Relaxed structures: CoPd

The amount of Zn in CoPd was varied, by putting it in place of one Co atom (site 1 of 6) in cells of 36 and 12 atoms. In each cell the atoms and the lattice relaxed.

CoPd (P3m1), spin-polarized, relaxed in r2SCAN:
{"group": "P3m1", "cell": {"a": 2.665, "c": 25.484}, "sites": [["Co", "1a", 0, 0, 0.1664], ["Co", "1a", 0, 0, 0.6643], ["Co", "1a", 0, 0, 0.9977], ["Co", "1c", "2/3", "1/3", 0.2396], ["Co", "1c", "2/3", "1/3", 0.5908], ["Co", "1c", "2/3", "1/3", 0.9243], ["Pd", "1a", 0, 0, 0.3217], ["Pd", "1a", 0, 0, 0.5086], ["Pd", "1a", 0, 0, 0.8416], ["Pd", "1b", "1/3", "2/3", 0.082], ["Pd", "1b", "1/3", "2/3", 0.4151], ["Pd", "1b", "1/3", "2/3", 0.7478]]}

CoPd (P3m1), spin-polarized, relaxed in r2SCAN+rVV10:
{"group": "P3m1", "cell": {"a": 2.654, "c": 25.376}, "sites": [["Co", "1a", 0, 0, 0.1664], ["Co", "1a", 0, 0, 0.6643], ["Co", "1a", 0, 0, 0.9976], ["Co", "1c", "2/3", "1/3", 0.2398], ["Co", "1c", "2/3", "1/3", 0.5907], ["Co", "1c", "2/3", "1/3", 0.9241], ["Pd", "1a", 0, 0, 0.322], ["Pd", "1a", 0, 0, 0.5084], ["Pd", "1a", 0, 0, 0.8414], ["Pd", "1b", "1/3", "2/3", 0.082], ["Pd", "1b", "1/3", "2/3", 0.4152], ["Pd", "1b", "1/3", "2/3", 0.7479]]}

CoPd (P3m1), spin-polarized, relaxed in HSE06 (doubtful: the run may have ended in a false, metastable or unconverged electronic or spin state):
{"group": "P3m1", "cell": {"a": 2.742, "c": 25.516}, "sites": [["Co", "1a", 0, 0, 0.1665], ["Co", "1a", 0, 0, 0.6647], ["Co", "1a", 0, 0, 0.9986], ["Co", "1c", "2/3", "1/3", 0.242], ["Co", "1c", "2/3", "1/3", 0.5884], ["Co", "1c", "2/3", "1/3", 0.9221], ["Pd", "1a", 0, 0, 0.323], ["Pd", "1a", 0, 0, 0.5073], ["Pd", "1a", 0, 0, 0.8407], ["Pd", "1b", "1/3", "2/3", 0.0832], ["Pd", "1b", "1/3", "2/3", 0.415], ["Pd", "1b", "1/3", "2/3", 0.7484]]}

Zn substituting for Co (site 1 of 6) in CoPd (P3m1), 5.56% Zn, spin-polarized, relaxed in r2SCAN:
{"group": "P31m", "cell": {"a": 4.621, "c": 25.566}, "sites": [["Co", "1a", 0, 0, 0.3364], ["Co", "1a", 0, 0, 0.8322], ["Co", "2b", "1/3", "2/3", 0.0028], ["Co", "2b", "1/3", "2/3", 0.3363], ["Co", "2b", "1/3", "2/3", 0.8321], ["Co", "3c", 0, 0.3329, 0.7596], ["Co", "3c", 0, 0.3334, 0.4097], ["Co", "3c", 0, 0.3361, 0.0773], ["Pd", "1a", 0, 0, 0.1595], ["Pd", "1a", 0, 0, 0.4915], ["Pd", "1a", 0, 0, 0.6776], ["Pd", "2b", "1/3", "2/3", 0.1597], ["Pd", "2b", "1/3", "2/3", 0.4915], ["Pd", "2b", "1/3", "2/3", 0.6777], ["Pd", "3c", 0, 0.6654, 0.9169], ["Pd", "3c", 0, 0.6666, 0.5846], ["Pd", "3c", 0, 0.6667, 0.2532], ["Zn", "1a", 0, 0, 0.9991]]}

Zn substituting for Co (site 1 of 6) in CoPd (P3m1), 5.56% Zn, spin-polarized, relaxed in PBEsol:
{"group": "P31m", "cell": {"a": 4.579, "c": 25.331}, "sites": [["Co", "1a", 0, 0, 0.1678], ["Co", "1a", 0, 0, 0.6635], ["Co", "2b", "1/3", "2/3", 0.1679], ["Co", "2b", "1/3", "2/3", 0.6634], ["Co", "2b", "1/3", "2/3", 0.9968], ["Co", "3c", 0, 0.6596, 0.9226], ["Co", "3c", 0, 0.6668, 0.5904], ["Co", "3c", 0, 0.667, 0.2407], ["Pd", "1a", 0, 0, 0.3229], ["Pd", "1a", 0, 0, 0.5082], ["Pd", "1a", 0, 0, 0.8411], ["Pd", "2b", "1/3", "2/3", 0.3229], ["Pd", "2b", "1/3", "2/3", 0.5082], ["Pd", "2b", "1/3", "2/3", 0.8401], ["Pd", "3c", 0, 0.3332, 0.7473], ["Pd", "3c", 0, 0.3334, 0.4155], ["Pd", "3c", 0, 0.3349, 0.0829], ["Zn", "1a", 0, 0, 0.9998]]}

Zn substituting for Co (site 1 of 6) in CoPd (P3m1), 5.56% Zn, spin-polarized, relaxed in r2SCAN+rVV10:
{"group": "P31m", "cell": {"a": 4.602, "c": 25.452}, "sites": [["Co", "1a", 0, 0, 0.1678], ["Co", "1a", 0, 0, 0.6636], ["Co", "2b", "1/3", "2/3", 0.1679], ["Co", "2b", "1/3", "2/3", 0.6636], ["Co", "2b", "1/3", "2/3", 0.9973], ["Co", "3c", 0, 0.6631, 0.9226], ["Co", "3c", 0, "2/3", 0.5903], ["Co", "3c", 0, 0.6671, 0.2406], ["Pd", "1a", 0, 0, 0.3226], ["Pd", "1a", 0, 0, 0.5083], ["Pd", "1a", 0, 0, 0.8404], ["Pd", "2b", "1/3", "2/3", 0.3226], ["Pd", "2b", "1/3", "2/3", 0.5083], ["Pd", "2b", "1/3", "2/3", 0.8402], ["Pd", "3c", 0, 0.3333, 0.7469], ["Pd", "3c", 0, 0.3334, 0.4154], ["Pd", "3c", 0, 0.3346, 0.0831], ["Zn", "1a", 0, 0, 0.0007]]}

Zn substituting for Co (site 1 of 6) in CoPd (P3m1), 5.56% Zn, spin-polarized, relaxed in HSE06 (doubtful: the cells may be in different spin or electronic states, so their differences needn't come from the stated change):
{"group": "P31m", "cell": {"a": 4.738, "c": 25.778}, "sites": [["Co", "1a", 0, 0, 0.3356], ["Co", "1a", 0, 0, 0.8332], ["Co", "2b", "1/3", "2/3", 0.0029], ["Co", "2b", "1/3", "2/3", 0.3338], ["Co", "2b", "1/3", "2/3", 0.8348], ["Co", "3c", 0, 0.319, 0.4123], ["Co", "3c", 0, 0.3198, 0.7561], ["Co", "3c", 0, 0.3332, 0.0795], ["Pd", "1a", 0, 0, 0.1601], ["Pd", "1a", 0, 0, 0.4947], ["Pd", "1a", 0, 0, 0.674], ["Pd", "2b", "1/3", "2/3", 0.1598], ["Pd", "2b", "1/3", "2/3", 0.492], ["Pd", "2b", "1/3", "2/3", 0.6765], ["Pd", "3c", 0, 0.6641, 0.5843], ["Pd", "3c", 0, 0.6644, 0.9178], ["Pd", "3c", 0, 0.6667, 0.2516], ["Zn", "1a", 0, 0, 0.9979]]}

Zn substituting for Co (site 1 of 6) in CoPd (P3m1), 16.7% Zn, spin-polarized, relaxed in r2SCAN:
12
Lattice="2.6812 0 0 -1.3406 2.322 0 0 0 25.6075" pbc="T T T"
Zn 0 0 0.025
Pd 0 1.548 2.168
Co 0 0 4.345
Co 1.341 0.774 6.182
Pd 0 0 8.268
Pd 0 1.548 10.639
Pd 0 0 13.012
Co 1.341 0.774 15.098
Co 0 0 16.975
Pd 0 1.548 19.092
Pd 0 0 21.475
Co 1.341 0.774 23.562

Zn substituting for Co (site 1 of 6) in CoPd (P3m1), 16.7% Zn, spin-polarized, relaxed in PBEsol:
12
Lattice="2.6573 0 0 -1.3287 2.3013 0 0 0 25.3088" pbc="T T T"
Pd 0 1.534 2.125
Co 0 0 4.284
Co 1.329 0.767 6.114
Pd 0 0 8.187
Pd 0 1.534 10.525
Pd 0 0 12.861
Co 1.329 0.767 14.933
Co 0 0 16.774
Pd 0 1.534 18.892
Pd 0 0 21.236
Co 1.329 0.767 23.285
Zn 0 0 25.291

Zn substituting for Co (site 1 of 6) in CoPd (P3m1), 16.7% Zn, spin-polarized, relaxed in r2SCAN+rVV10:
12
Lattice="2.6694 0 0 -1.3347 2.3117 0 0 0 25.4998" pbc="T T T"
Zn 0 0 0.02
Pd 0 1.541 2.158
Co 0 0 4.326
Co 1.335 0.771 6.161
Pd 0 0 8.242
Pd 0 1.541 10.597
Pd 0 0 12.954
Co 1.335 0.771 15.035
Co 0 0 16.901
Pd 0 1.541 19.014
Pd 0 0 21.381
Co 1.335 0.771 23.461

Zn substituting for Co (site 1 of 6) in CoPd (P3m1), 16.7% Zn, spin-polarized, relaxed in HSE06 (doubtful: the run may have ended in a false, metastable or unconverged electronic or spin state):
12
Lattice="2.7404 0 0 -1.3702 2.3732 0 0 0 25.6965" pbc="T T T"
Zn 0 0 0.079
Pd 0 1.582 2.164
Co 0 0 4.36
Co 1.37 0.791 6.245
Pd 0 0 8.318
Pd 0 1.582 10.666
Pd 0 0 13.023
Co 1.37 0.791 15.093
Co 0 0 17.041
Pd 0 1.582 19.176
Pd 0 0 21.534
Co 1.37 0.791 23.63
